Relaxed structures: NiAgCu2In2

In NiAgCu2In2, every Ag atom was replaced by Co, Pd or Au. Each began in the structure of NiAgCu2In2, and the atoms and the lattice relaxed within its symmetry.

NiAgCu2In2 (P-6m2), unstable to distortion according to a learned potential, relaxed in PBE (VASP):
{"group": "P-6m2", "cell": {"a": 4.542, "c": 5.504}, "sites": [["Ag", "1c", "1/3", "2/3", 0], ["Cu", "2i", "2/3", "1/3", 0.2633], ["In", "1a", 0, 0, 0], ["In", "1d", "1/3", "2/3", 0.5], ["Ni", "1b", 0, 0, 0.5]]}

NiCoCu2In2 (P-6m2), held on the lattice of NiAgCu2In2, spin-polarized, relaxed in PBE (VASP):
{"group": "P-6m2", "cell": {"a": 4.542, "c": 5.504}, "sites": [["Co", "1c", "1/3", "2/3", 0], ["Cu", "2i", "2/3", "1/3", 0.2468], ["In", "1a", 0, 0, 0], ["In", "1d", "1/3", "2/3", 0.5], ["Ni", "1b", 0, 0, 0.5]]}
